Relaxed structures: ZrTaTi2Si4

In ZrTaTi2Si4, every Ta atom was replaced by V, Nb or W. Each began in the structure of ZrTaTi2Si4, and the atoms and the lattice relaxed within its symmetry.

ZrTaTi2Si4 (Pmmm), unstable to distortion according to a learned potential, relaxed in r2SCAN (VASP):
{"group": "Pmmm", "cell": {"a": 3.674, "b": 4.509, "c": 7.577}, "sites": [["Si", "2q", 0, 0, 0.2437], ["Si", "2t", 0.5, 0.5, 0.2431], ["Ta", "1e", 0, 0.5, 0], ["Ti", "1b", 0.5, 0, 0], ["Ti", "1d", 0.5, 0, 0.5], ["Zr", "1g", 0, 0.5, 0.5]]}

ZrVTi2Si4 (Pmmm), unstable to distortion according to a learned potential, relaxed in r2SCAN (VASP):
{"group": "Pmmm", "cell": {"a": 3.61, "b": 4.385, "c": 7.551}, "sites": [["Si", "2q", 0, 0, 0.2397], ["Si", "2t", 0.5, 0.5, 0.2331], ["Ti", "1b", 0.5, 0, 0], ["Ti", "1d", 0.5, 0, 0.5], ["V", "1e", 0, 0.5, 0], ["Zr", "1g", 0, 0.5, 0.5]]}

ZrVTi2Si4 (Pmmm), unstable to distortion according to a learned potential, relaxed in PBEsol (VASP):
{"group": "Pmmm", "cell": {"a": 3.587, "b": 4.323, "c": 7.544}, "sites": [["Si", "2q", 0, 0, 0.2394], ["Si", "2t", 0.5, 0.5, 0.2333], ["Ti", "1b", 0.5, 0, 0], ["Ti", "1d", 0.5, 0, 0.5], ["V", "1e", 0, 0.5, 0], ["Zr", "1g", 0, 0.5, 0.5]]}

ZrNbTi2Si4 (Pmmm), unstable to distortion according to a learned potential, relaxed in r2SCAN (VASP):
{"group": "Pmmm", "cell": {"a": 3.679, "b": 4.512, "c": 7.58}, "sites": [["Nb", "1e", 0, 0.5, 0], ["Si", "2q", 0, 0, 0.2443], ["Si", "2t", 0.5, 0.5, 0.2436], ["Ti", "1b", 0.5, 0, 0], ["Ti", "1d", 0.5, 0, 0.5], ["Zr", "1g", 0, 0.5, 0.5]]}

ZrNbTi2Si4 (Pmmm), unstable to distortion according to a learned potential, relaxed in PBEsol (VASP):
{"group": "Pmmm", "cell": {"a": 3.652, "b": 4.432, "c": 7.583}, "sites": [["Nb", "1e", 0, 0.5, 0], ["Si", "2q", 0, 0, 0.2441], ["Si", "2t", 0.5, 0.5, 0.2438], ["Ti", "1b", 0.5, 0, 0], ["Ti", "1d", 0.5, 0, 0.5], ["Zr", "1g", 0, 0.5, 0.5]]}

ZrWTi2Si4 (Pmmm), unstable to distortion according to a learned potential, relaxed in PBEsol (VASP):
{"group": "Pmmm", "cell": {"a": 3.597, "b": 4.43, "c": 7.526}, "sites": [["Si", "2q", 0, 0, 0.2419], ["Si", "2t", 0.5, 0.5, 0.2404], ["Ti", "1b", 0.5, 0, 0], ["Ti", "1d", 0.5, 0, 0.5], ["W", "1e", 0, 0.5, 0], ["Zr", "1g", 0, 0.5, 0.5]]}
